Monoclinic CdHg2Zn5S8 from first principles

This crystal was built from Hg3Zn5S8 (Pm; itself made from ZnS by substitution) by replacing 33.3% of the Hg by Cd in an ordered pattern.

The geometry is from LDA (VASP, 450 eV cutoff) under symmetry constraints. Single-point runs followed with the hybrid HSE06@PBE (GPAW). Values from the machine-learned potential PET-OMat-S follow a separate relaxation.

Computing times, on virtual CPUs of a shared server
Method | k-points | One run
LDA (VASP) | 4×6×2 | not given
GLLB-SC (GPAW) | 4×6×2 | 63 s on 8 CPUs
HSE06@PBE (GPAW) | 2×4×1 | 2.5 min on 6 CPUs
PET-OMat-S | n/a | under 1 s on 1 CPU
One run is the wall time to compute the 16-atom cell from scratch, at fixed geometry with those k-points, plus any analysis of its bands, orbitals and charges, which differs between methods.

Spin-orbit coupling is left out of the properties listed below, though the crystal holds Hg. The formation energy's elemental references include the S8 molecule.

Property | LDA | HSE06@PBE | PET-OMat-S
Band gap (eV) | 0.89 | 2.11 | n/a
Formation energy (eV/atom) | −0.679 | n/a | −0.599
Volume per atom (Å³) | 20.71 | n/a | 22.48
Bulk modulus (GPa) | n/a | n/a | 60

In LDA the gap is direct; the valence edge is mainly S p; the conduction edge is mainly S s, Hg s and Zn s. The force field Stillinger-Weber disagrees on the bulk modulus, giving 85 GPa.

At 0 K, PET-OMat-S finds no imaginary vibration in a supercell of 64 atoms.

The crystal is monoclinic (Pm). Its primitive cell in fractional coordinates:
a, b, c = 6.767, 3.853, 12.704 Å; α, β, γ = 90°, 89.9°, 90°
S 0.3589 0.5 0.1807
S 0.1424 0 0.438
S 0.3517 0.5 0.6952
S 0.1659 0 0.9554
S 0.8151 0 0.1811
S 0.6891 0.5 0.4295
S 0.8084 0 0.6831
S 0.6713 0.5 0.936
Zn 0.3442 0.5 0.9997
Zn 0.829 0 0.9996
Zn 0.6727 0.5 0.2473
Zn 0.8267 0 0.5001
Zn 0.6684 0.5 0.7536
Cd 0.1622 0 0.2433
Hg 0.3455 0.5 0.4995
Hg 0.1485 0 0.758